Computed properties of Ge5As3 (P4/mmm)

This crystal was built from Sb (R-3m) by replacing 37.5% of the Sb by As in an ordered pattern, then replacing Sb by Ge, then rearranging the Ge and As atoms into a pattern of space group P4/mmm.

PBE: plane-wave DFT (VASP), gave the structure
PET-OMAD-S: machine-learned potential, relaxed for itself

Computing times, on virtual CPUs of a shared server
Method | k-points | One run
PBE (VASP) | 7×7×7 | not given
r2SCAN (GPAW) | 7×7×7 | 3.8 min on 2 CPUs
PET-OMAD-S | n/a | under 1 s on 1 CPU
One run is the wall time to compute the 8-atom cell from scratch, at fixed geometry with those k-points, plus any analysis of its bands, orbitals and charges, which differs between methods.

A machine-learned potential finds that this structure, once disturbed, distorts and gains at least 66 meV per atom. The density of states is a broadened average over interpolated bands, and can be 20% or more from the value at the Fermi level itself. PBE: This metal's shear constants change too much with the k-mesh or smearing to give.

The crystal is tetragonal (P4/mmm). Its primitive cell in JSON:
{"lattice_angstrom": [[3.8524, -2.2242, 3.1454], [0.0, 4.4483, 3.1454], [-3.8375, -2.2156, 3.1333]], "species": ["Ge", "Ge", "Ge", "Ge", "Ge", "As", "As", "As"], "fractional": [[0.25, 0.25, 0.25], [0.75, 0.75, 0.25], [0.25, 0.75, 0.75], [0.75, 0.75, 0.75], [0.25, 0.25, 0.75], [0.75, 0.25, 0.75], [0.75, 0.25, 0.25], [0.25, 0.75, 0.25]]}

At 0 K, PET-OMAD-S finds it unstable, with imaginary vibration at the zone centre (down to 136i cm⁻¹). In PBE another ordering, of space group Pm-3m, lies 9 meV/atom lower.

Property | PBE | PET-OMAD-S
Formation energy (eV/atom) | 0.159 | 0.104
Volume per atom (Å³) | 20.14 | 19.07
Bulk modulus (GPa) | 71 | 78
Density of states at E_F (states/eV per atom) | 0.50 | n/a

It has no band gap in PBE, and the states at the Fermi level are mainly As p and Ge p. With 10×10×10 k-points in place of 7×7×7, PBE gives a density of states at E_F of 0.41 states/eV per atom.